Orthorhombic Ag2SO2 from first principles

This crystal was modelled from Ag2O3 (Fdd2) by replacing 33.3% of the O by S in an ordered pattern.

Structure relaxed by r2SCAN in our DFT code. Also run on that structure: AM05 (VASP). Relaxed separately: PBEsol (our DFT code) and the machine-learned potential SevenNet-0.

Computing times, on virtual CPUs of a shared AMD EPYC server
Method | k-points | One run
r2SCAN (our DFT code) | 10×10×10 | 4.5 min on 1 CPU
r2SCAN (VASP) | 10×10×10 | not given
PBEsol (our DFT code) | 10×10×10 | 2.7 min on 1 CPU
AM05 (VASP) | 10×10×10 | not given
TM (VASP) | 10×10×10 | not given
r2SCAN (our DFT code, second run) | 10×10×10 | 2.8 min on 1 CPU
HSE06 (our DFT code) | 10×10×10 | 2 min on 16 CPUs
SevenNet-0 | n/a | under 1 s on 1 CPU
One run is the wall time to compute the 10-atom cell from scratch, at fixed geometry with those k-points, plus any analysis of its bands, orbitals and charges, which differs between methods.

The formation energy's elemental references include the S8 molecule. The density of states is a broadened average over interpolated bands, and can be 20% or more from the value at the Fermi level itself.

{"space_group": "Fdd2 (No. 43)", "abc_angstrom": [10.781, 12.852, 4.264], "angles": [90, 90, 90], "sites": [["S", "8a", 0, 0, 0.8827], ["O", "16b", 0.0153, 0.1688, 0.3843], ["Ag", "16b", 0.1394, 0.048, 0.264]]}

Property | Method and value
Formation energy (eV/atom) | r2SCAN gives 0.097, PBEsol gives 0.088, SevenNet-0 gives 0.184
Volume per atom (Å³) | r2SCAN gives 14.77, PBEsol gives 14.31, SevenNet-0 gives 16.88
Density of states within 0.4 eV of E_F (states/eV per atom) | r2SCAN gives 0.40, PBEsol gives 0.47, AM05 gives 0.48

It has no band gap in r2SCAN, and the states at the Fermi level are mainly S p and O p. Local-orbital vdW-DF2 in the program SIESTA disagrees on the formation energy, giving −0.146 eV/atom.

At 0 K, SevenNet-0 finds it unstable, with imaginary vibration at the zone centre (down to 95i cm⁻¹). In r2SCAN it is unstable against its elements.